Relaxed structures: MoSSe

Shear strain was applied to MoSSe between [11-20] and [1-100]. The strain is the decrease of the right angle between them, in hundredths of a radian. Only the atoms relaxed in the strained cells.

MoSSe (P-6m2), relaxed in PBE+rVV10L (VASP):
{"group": "P-6m2", "cell": {"a": 3.233, "c": 12.886}, "sites": [["Mo", "1b", 0, 0, 0.5], ["Mo", "1e", "2/3", "1/3", 0], ["S", "2g", 0, 0, 0.1199], ["Se", "2i", "2/3", "1/3", 0.368]]}

MoSSe (P-6m2), relaxed in LDA (CP2K):
{"group": "P-6m2", "cell": {"a": 3.194, "c": 12.393}, "sites": [["Mo", "1b", 0, 0, 0.5], ["Mo", "1e", "2/3", "1/3", 0], ["S", "2g", 0, 0, 0.1239], ["Se", "2i", "2/3", "1/3", 0.364]]}

MoSSe (P-6m2), +2.25% shear strain between [11-20] and [1-100], relaxed in PBE+D3(BJ) (our DFT code):
{"group": "Pm", "cell": {"a": 3.179, "b": 12.415, "c": 3.211, "beta": 119.03}, "sites": [["Mo", "1a", 0, 0, 0.9991], ["Mo", "1b", 0.3333, 0.5, 0.6672], ["S", "2c", 0.3335, 0.1245, 0.6636], ["Se", "2c", 0.9999, 0.3632, 0.0032]]}

MoSSe (P-6m2), +2.25% shear strain between [11-20] and [1-100], relaxed in PBE+rVV10L (VASP):
{"group": "Pm", "cell": {"a": 3.202, "b": 12.888, "c": 3.234, "beta": 119.03}, "sites": [["Mo", "1a", 0, 0, 0.9987], ["Mo", "1b", 0.3334, 0.5, 0.6675], ["S", "2c", 0.3334, 0.1199, 0.6634], ["Se", "2c", 0.9999, 0.3681, 0.0035]]}

MoSSe (P-6m2), +4.5% shear strain between [11-20] and [1-100], relaxed in PBE+D3(BJ) (our DFT code):
{"group": "Pm", "cell": {"a": 3.148, "b": 12.415, "c": 3.211, "beta": 118.05}, "sites": [["Mo", "1a", 0.0004, 0, 0.9976], ["Mo", "1b", 0.3329, 0.5, 0.6683], ["S", "2c", 0.3342, 0.1245, 0.66], ["Se", "2c", 0.9991, 0.3632, 0.007]]}

MoSSe (P-6m2), +4.5% shear strain between [11-20] and [1-100], relaxed in PBE+rVV10L (VASP):
{"group": "Pm", "cell": {"a": 3.171, "b": 12.888, "c": 3.235, "beta": 118.05}, "sites": [["Mo", "1a", 0.0012, 0, 0.9966], ["Mo", "1b", 0.3321, 0.5, 0.6693], ["S", "2c", 0.335, 0.1198, 0.6593], ["Se", "2c", 0.9984, 0.3681, 0.0078]]}

MoSSe (P-6m2), +6.75% shear strain between [11-20] and [1-100], relaxed in PBE+D3(BJ) (our DFT code):
{"group": "Pm", "cell": {"a": 3.117, "b": 12.415, "c": 3.212, "beta": 117.07}, "sites": [["Mo", "1a", 0.0009, 0, 0.9964], ["Mo", "1b", 0.3323, 0.5, 0.6691], ["S", "2c", 0.3354, 0.1245, 0.6569], ["Se", "2c", 0.998, 0.3633, 0.0104]]}

MoSSe (P-6m2), +6.75% shear strain between [11-20] and [1-100], relaxed in PBE+rVV10L (VASP):
{"group": "Pm", "cell": {"a": 3.14, "b": 12.888, "c": 3.236, "beta": 117.07}, "sites": [["Mo", "1a", 0.0013, 0, 0.9955], ["Mo", "1b", 0.3319, 0.5, 0.6699], ["S", "2c", 0.3358, 0.1198, 0.6564], ["Se", "2c", 0.9976, 0.3681, 0.0109]]}

MoSSe (P-6m2), +6.75% shear strain between [11-20] and [1-100], relaxed in r2SCAN+rVV10 (VASP):
{"group": "Pm", "cell": {"a": 3.145, "b": 12.763, "c": 3.241, "beta": 117.07}, "sites": [["Mo", "1a", 0.0016, 0, 0.9941], ["Mo", "1b", 0.3317, 0.5, 0.6713], ["S", "2c", 0.336, 0.1203, 0.6555], ["Se", "2c", 0.9974, 0.3681, 0.0118]]}

MoSSe (P-6m2), +6.75% shear strain between [11-20] and [1-100], relaxed in LDA (CP2K):
{"group": "Pm", "cell": {"a": 3.101, "b": 12.394, "c": 3.195, "beta": 117.07}, "sites": [["Mo", "1a", 0.0008, 0, 0.9971], ["Mo", "1b", 0.3325, 0.5, 0.6684], ["S", "2c", 0.3351, 0.1239, 0.6573], ["Se", "2c", 0.9982, 0.364, 0.0099]]}
